Relaxed structures: Y2O2Se

Biaxial strain was applied to Y2O2Se in the (0001) plane. Positive strain is tensile. Indices refer to the conventional cell of the ordered crystal (P-3m1). The atoms and the rest of the lattice relaxed, so that the only stress is the imposed one.

Y2O2Se (P-3m1), relaxed in LDA (VASP):
{"group": "P-3m1", "cell": {"a": 3.768, "c": 6.695}, "sites": [["O", "2d", "1/3", "2/3", 0.6261], ["Se", "1a", 0, 0, 0], ["Y", "2d", "1/3", "2/3", 0.2905]]}

Y2O2Se (P-3m1), +1.2% biaxial strain in the (0001) plane, relaxed in r2SCAN (VASP):
{"group": "P-3m1", "cell": {"a": 3.878, "c": 6.748}, "sites": [["O", "2d", "1/3", "2/3", 0.6258], ["Se", "1a", 0, 0, 0], ["Y", "2d", "1/3", "2/3", 0.2915]]}

Y2O2Se (P-3m1), +1.2% biaxial strain in the (0001) plane, relaxed in PBEsol (Quantum ESPRESSO):
{"group": "P-3m1", "cell": {"a": 3.844, "c": 6.689}, "sites": [["O", "2d", "1/3", "2/3", 0.6266], ["Se", "1a", 0, 0, 0], ["Y", "2d", "1/3", "2/3", 0.2911]]}

Y2O2Se (P-3m1), +1.2% biaxial strain in the (0001) plane, relaxed in LDA (VASP):
{"group": "P-3m1", "cell": {"a": 3.814, "c": 6.636}, "sites": [["O", "2d", "1/3", "2/3", 0.6268], ["Se", "1a", 0, 0, 0], ["Y", "2d", "1/3", "2/3", 0.2908]]}

Y2O2Se (P-3m1), +2.4% biaxial strain in the (0001) plane, relaxed in r2SCAN (VASP):
{"group": "P-3m1", "cell": {"a": 3.924, "c": 6.691}, "sites": [["O", "2d", "1/3", "2/3", 0.6261], ["Se", "1a", 0, 0, 0], ["Y", "2d", "1/3", "2/3", 0.2918]]}

Y2O2Se (P-3m1), +2.4% biaxial strain in the (0001) plane, relaxed in PBEsol (Quantum ESPRESSO):
{"group": "P-3m1", "cell": {"a": 3.89, "c": 6.632}, "sites": [["O", "2d", "1/3", "2/3", 0.627], ["Se", "1a", 0, 0, 0], ["Y", "2d", "1/3", "2/3", 0.2914]]}

Y2O2Se (P-3m1), +2.4% biaxial strain in the (0001) plane, relaxed in LDA (VASP):
{"group": "P-3m1", "cell": {"a": 3.859, "c": 6.578}, "sites": [["O", "2d", "1/3", "2/3", 0.6274], ["Se", "1a", 0, 0, 0], ["Y", "2d", "1/3", "2/3", 0.2911]]}

Y2O2Se (P-3m1), +3.6% biaxial strain in the (0001) plane, relaxed in r2SCAN (VASP):
{"group": "P-3m1", "cell": {"a": 3.97, "c": 6.635}, "sites": [["O", "2d", "1/3", "2/3", 0.6263], ["Se", "1a", 0, 0, 0], ["Y", "2d", "1/3", "2/3", 0.292]]}

Y2O2Se (P-3m1), +3.6% biaxial strain in the (0001) plane, relaxed in PBEsol (Quantum ESPRESSO):
{"group": "P-3m1", "cell": {"a": 3.935, "c": 6.574}, "sites": [["O", "2d", "1/3", "2/3", 0.6274], ["Se", "1a", 0, 0, 0], ["Y", "2d", "1/3", "2/3", 0.2916]]}

Y2O2Se (P-3m1), +3.6% biaxial strain in the (0001) plane, relaxed in LDA (VASP):
{"group": "P-3m1", "cell": {"a": 3.904, "c": 6.521}, "sites": [["O", "2d", "1/3", "2/3", 0.6279], ["Se", "1a", 0, 0, 0], ["Y", "2d", "1/3", "2/3", 0.2911]]}

Y2O2Se (P-3m1), +3.6% biaxial strain in the (0001) plane, other dimensions held, relaxed in r2SCAN (VASP):
{"group": "P-3m1", "cell": {"a": 3.97, "c": 6.805}, "sites": [["O", "2d", "1/3", "2/3", 0.624], ["Se", "1a", 0, 0, 0], ["Y", "2d", "1/3", "2/3", 0.2939]]}

Y2O2Se (P-3m1), +3.6% biaxial strain in the (0001) plane, other dimensions held, relaxed in PBEsol (Quantum ESPRESSO):
{"group": "P-3m1", "cell": {"a": 3.935, "c": 6.748}, "sites": [["O", "2d", "1/3", "2/3", 0.625], ["Se", "1a", 0, 0, 0], ["Y", "2d", "1/3", "2/3", 0.2935]]}

Y2O2Se (P-3m1), +3.6% biaxial strain in the (0001) plane, other dimensions held, relaxed in LDA (VASP):
{"group": "P-3m1", "cell": {"a": 3.904, "c": 6.695}, "sites": [["O", "2d", "1/3", "2/3", 0.6255], ["Se", "1a", 0, 0, 0], ["Y", "2d", "1/3", "2/3", 0.2932]]}
